Relaxed structures: BiOCl

Sheets with different numbers of (001) layers were taken from layered BiOCl, stacked as in the bulk. Each sheet stands free in vacuum, and its atoms and in-plane lattice relaxed.

A sheet of BiOCl (P4/nmm), 1 layer, relaxed in PBE+D3(BJ) (Quantum ESPRESSO):
6
Lattice="3.8647 0 0 0 3.8647 0 0 0 18.1974" pbc="T T F"
Cl 1.932 0 6.41
Bi 0 1.932 7.812
O 0 0 9.099
O 1.932 1.932 9.099
Bi 1.932 0 10.386
Cl 0 1.932 11.788

A sheet of BiOCl (P4/nmm), 2 layers, relaxed in PBE+D3(BJ) (Quantum ESPRESSO):
12
Lattice="3.882 0 0 0 3.882 0 0 0 25.5478" pbc="T T F"
Cl 1.941 0 6.386
Bi 0 1.941 7.779
O 0 0 9.06
O 1.941 1.941 9.06
Bi 1.941 0 10.341
Cl 0 1.941 11.683
Cl 1.941 0 13.864
Bi 0 1.941 15.207
O 0 0 16.488
O 1.941 1.941 16.488
Bi 1.941 0 17.768
Cl 0 1.941 19.162
